Relaxed structures: Hf3TaMn4

Films of Hf3TaMn4 with (110) faces were cut to different thicknesses. Each has the bulk's composition, and bare surfaces. The in-plane lattice was held at the bulk's, and all atoms relaxed.

The (110) surface of Hf3TaMn4 (P4/mmm), 4.4 Å film, spin-polarized, relaxed in PBEsol:
16
Lattice="12.4062 0 0 0 4.3729 0 0 0 15.1865" pbc="T T F"
Hf 0 2.186 6.401
Hf 3.149 2.186 6.404
Hf 9.257 2.186 6.404
Ta 6.203 2.186 6.487
Mn 1.573 0 6.782
Mn 4.766 0 6.756
Mn 7.64 0 6.756
Mn 10.833 0 6.782
Mn 1.573 2.186 8.405
Mn 4.766 2.186 8.43
Mn 7.64 2.186 8.43
Mn 10.833 2.186 8.405
Ta 6.203 0 8.7
Hf 0 0 8.786
Hf 3.149 0 8.783
Hf 9.257 0 8.783

The (110) surface of Hf3TaMn4 (P4/mmm), 4.4 Å film, spin-polarized, relaxed in r2SCAN (doubtful):
16
Lattice="12.6326 0 0 0 4.4179 0 0 0 15.1865" pbc="T T F"
Hf 0 2.209 6.196
Hf 3.184 2.209 6.373
Ta 6.316 2.209 6.405
Hf 9.449 2.209 6.373
Mn 1.514 0 6.731
Mn 4.862 0 6.723
Mn 7.77 0 6.723
Mn 11.118 0 6.731
Mn 1.514 2.209 8.455
Mn 4.862 2.209 8.463
Mn 7.77 2.209 8.463
Mn 11.118 2.209 8.455
Hf 3.184 0 8.813
Ta 6.316 0 8.782
Hf 9.449 0 8.813
Hf 0 0 8.99

The (110) surface of Hf3TaMn4 (P4/mmm), 6.6 Å film, spin-polarized, relaxed in PBEsol:
24
Lattice="12.4062 0 0 0 4.3729 0 0 0 17.3731" pbc="T T F"
Hf 0 2.186 6.418
Hf 3.148 2.186 6.401
Hf 9.258 2.186 6.401
Mn 1.571 0 6.612
Mn 4.77 0 6.635
Mn 7.636 0 6.635
Mn 10.835 0 6.612
Ta 6.203 2.186 6.579
Hf 0 0 8.687
Hf 3.134 0 8.687
Ta 6.203 0 8.687
Hf 9.272 0 8.687
Mn 1.573 2.186 8.687
Mn 4.727 2.186 8.687
Mn 7.679 2.186 8.687
Mn 10.833 2.186 8.687
Mn 4.77 0 10.738
Mn 7.636 0 10.738
Mn 1.571 0 10.761
Mn 10.835 0 10.761
Ta 6.203 2.186 10.794
Hf 0 2.186 10.955
Hf 3.148 2.186 10.972
Hf 9.258 2.186 10.972

The (110) surface of Hf3TaMn4 (P4/mmm), 6.6 Å film, spin-polarized, relaxed in r2SCAN (doubtful):
24
Lattice="12.6326 0 0 0 4.4179 0 0 0 17.3731" pbc="T T F"
Hf 0 2.209 6.301
Hf 3.23 2.209 6.319
Hf 9.403 2.209 6.319
Ta 6.316 2.209 6.426
Mn 1.588 0 6.523
Mn 11.045 0 6.523
Mn 4.884 0 6.57
Mn 7.749 0 6.57
Hf 0 0 8.687
Hf 3.211 0 8.687
Ta 6.316 0 8.687
Hf 9.422 0 8.687
Mn 1.619 2.209 8.687
Mn 4.851 2.209 8.687
Mn 7.781 2.209 8.687
Mn 11.013 2.209 8.687
Mn 1.588 0 10.85
Mn 4.884 0 10.803
Mn 7.749 0 10.803
Mn 11.045 0 10.85
Ta 6.316 2.209 10.947
Hf 0 2.209 11.072
Hf 3.23 2.209 11.054
Hf 9.403 2.209 11.054

The (110) surface of Hf3TaMn4 (P4/mmm), 8.7 Å film, spin-polarized, relaxed in PBEsol:
32
Lattice="12.4062 0 0 0 4.3729 0 0 0 19.5596" pbc="T T F"
Hf 0 2.186 6.394
Hf 3.167 2.186 6.394
Hf 9.239 2.186 6.394
Mn 1.574 0 6.614
Mn 10.832 0 6.614
Ta 6.203 2.186 6.602
Mn 4.789 0 6.665
Mn 7.618 0 6.665
Mn 1.571 2.186 8.552
Mn 4.724 2.186 8.649
Mn 7.682 2.186 8.649
Mn 10.835 2.186 8.552
Hf 0 0 8.705
Hf 3.128 0 8.695
Ta 6.203 0 8.741
Hf 9.278 0 8.695
Ta 6.203 2.186 10.819
Mn 4.724 0 10.911
Mn 7.682 0 10.911
Hf 0 2.186 10.855
Hf 3.128 2.186 10.865
Hf 9.278 2.186 10.865
Mn 1.571 0 11.008
Mn 10.835 0 11.008
Mn 1.574 2.186 12.946
Mn 4.789 2.186 12.894
Mn 7.618 2.186 12.894
Mn 10.832 2.186 12.946
Ta 6.203 0 12.957
Hf 0 0 13.166
Hf 3.167 0 13.166
Hf 9.239 0 13.166

The (110) surface of Hf3TaMn4 (P4/mmm), 8.7 Å film, spin-polarized, relaxed in r2SCAN (doubtful):
32
Lattice="12.6326 0 0 0 4.4179 0 0 0 19.5596" pbc="T T F"
Hf 0 2.209 6.122
Hf 3.314 2.209 6.23
Hf 9.319 2.209 6.23
Mn 1.644 0 6.51
Mn 4.895 0 6.544
Mn 7.737 0 6.544
Mn 10.988 0 6.51
Ta 6.316 2.209 6.527
Mn 1.601 2.209 8.291
Mn 11.031 2.209 8.291
Mn 4.821 2.209 8.623
Mn 7.812 2.209 8.623
Hf 0 0 8.685
Hf 3.226 0 8.676
Hf 9.407 0 8.676
Ta 6.316 0 8.762
Ta 6.316 2.209 10.797
Mn 4.821 0 10.937
Mn 7.812 0 10.937
Hf 0 2.209 10.874
Hf 3.226 2.209 10.884
Hf 9.407 2.209 10.884
Mn 1.601 0 11.269
Mn 11.031 0 11.269
Ta 6.316 0 13.033
Mn 1.644 2.209 13.05
Mn 4.895 2.209 13.016
Mn 7.737 2.209 13.016
Mn 10.988 2.209 13.05
Hf 3.314 0 13.329
Hf 9.319 0 13.329
Hf 0 0 13.438

The (110) surface of Hf3TaMn4 (P4/mmm), 10.9 Å film, spin-polarized, relaxed in PBEsol:
40
Lattice="12.4062 0 0 0 4.3729 0 0 0 21.7462" pbc="T T F"
Hf 0 2.186 6.372
Hf 3.168 2.186 6.381
Hf 9.238 2.186 6.381
Mn 1.576 0 6.603
Mn 10.831 0 6.603
Ta 6.203 2.186 6.627
Mn 4.797 0 6.672
Mn 7.609 0 6.672
Mn 1.571 2.186 8.532
Mn 10.835 2.186 8.532
Hf 0 0 8.698
Hf 3.132 0 8.697
Hf 9.274 0 8.697
Mn 4.729 2.186 8.663
Mn 7.677 2.186 8.663
Ta 6.203 0 8.78
Mn 1.569 0 10.873
Mn 4.722 0 10.873
Mn 7.684 0 10.873
Mn 10.837 0 10.873
Hf 0 2.186 10.873
Hf 3.103 2.186 10.873
Ta 6.203 2.186 10.873
Hf 9.303 2.186 10.873
Hf 0 0 13.048
Hf 3.132 0 13.049
Ta 6.203 0 12.967
Hf 9.274 0 13.049
Mn 4.729 2.186 13.083
Mn 7.677 2.186 13.083
Mn 1.571 2.186 13.214
Mn 10.835 2.186 13.214
Mn 1.576 0 15.143
Mn 4.797 0 15.074
Mn 7.609 0 15.074
Mn 10.831 0 15.143
Ta 6.203 2.186 15.119
Hf 0 2.186 15.374
Hf 3.168 2.186 15.365
Hf 9.238 2.186 15.365

The (110) surface of Hf3TaMn4 (P4/mmm), 10.9 Å film, spin-polarized, relaxed in r2SCAN (doubtful):
40
Lattice="12.6326 0 0 0 4.4179 0 0 0 21.7462" pbc="T T F"
Hf 0 2.209 6.235
Hf 3.266 2.209 6.302
Hf 9.367 2.209 6.302
Mn 1.62 0 6.528
Mn 11.013 0 6.528
Mn 4.888 0 6.552
Mn 7.745 0 6.552
Ta 6.316 2.209 6.57
Mn 1.599 2.209 8.412
Mn 11.033 2.209 8.412
Mn 4.822 2.209 8.629
Mn 7.811 2.209 8.629
Hf 0 0 8.706
Hf 3.216 0 8.696
Hf 9.416 0 8.696
Ta 6.316 0 8.791
Mn 1.602 0 10.873
Mn 4.821 0 10.873
Mn 7.812 0 10.873
Mn 11.03 0 10.873
Hf 0 2.209 10.873
Hf 3.181 2.209 10.873
Ta 6.316 2.209 10.873
Hf 9.452 2.209 10.873
Hf 0 0 13.04
Ta 6.316 0 12.955
Hf 3.216 0 13.051
Hf 9.416 0 13.051
Mn 4.822 2.209 13.117
Mn 7.811 2.209 13.117
Mn 1.599 2.209 13.334
Mn 11.033 2.209 13.334
Mn 1.62 0 15.218
Mn 4.888 0 15.195
Mn 7.745 0 15.195
Mn 11.013 0 15.218
Ta 6.316 2.209 15.176
Hf 3.266 2.209 15.445
Hf 9.367 2.209 15.445
Hf 0 2.209 15.511
